RuCoNi (P21/m)

The starting structure is that of Co (Fm-3m), with 1/3 of the Co replaced by Ru and 1/3 of the Co replaced by Ni in one ordered arrangement.

We optimised the atoms and lattice with plane-wave PBEsol, keeping the symmetry. For comparison we relaxed it with the machine-learned potential MACE-MPA-0.

Computing times, on virtual CPUs of a shared Intel Xeon (Granite Rapids) server
Method | k-points | One run
PBEsol | 9×15×6 | 56 s on 12 CPUs
MACE-MPA-0 | n/a | under 1 s on 1 CPU
One run is the wall time to compute the 6-atom cell from scratch, at fixed geometry with those k-points, plus any analysis of its bands, orbitals and charges, which differs between methods.

The density of states is a broadened average over interpolated bands, and can be 20% or more from the value at the Fermi level itself. Bulk RuCoNi was computed with parallel spins. At its relaxed geometry under PBEsol, the lower of two antiparallel starts ends within 15 meV per magnetic atom, so the true order is left open.

{"space_group": "P21/m (No. 11)", "abc_angstrom": [4.346, 2.556, 6.172], "angles": [90, 90.24, 90], "sites": [["Co", "2e", 0.5789, 0.25, 0.6621], ["Ni", "2e", 0.2546, 0.25, 0.007], ["Ru", "2e", 0.9128, 0.25, 0.3312]]}

Formation energy (eV/atom): PBEsol gives 0.136, MACE-MPA-0 gives 0.141
Spin moment per atom (μB): PBEsol gives 0.47
Volume per atom (Å³): PBEsol gives 11.42, MACE-MPA-0 gives 12.09
Bulk modulus (GPa): MACE-MPA-0 gives 214
Density of states at E_F (states/eV per atom): PBEsol gives 1.44

It has no band gap in PBEsol, and the states at the Fermi level are mainly Co d, Ni d and Ru d.

At 0 K, MACE-MPA-0 finds no imaginary vibration in a supercell of 48 atoms. In PBEsol it is unstable against its elements.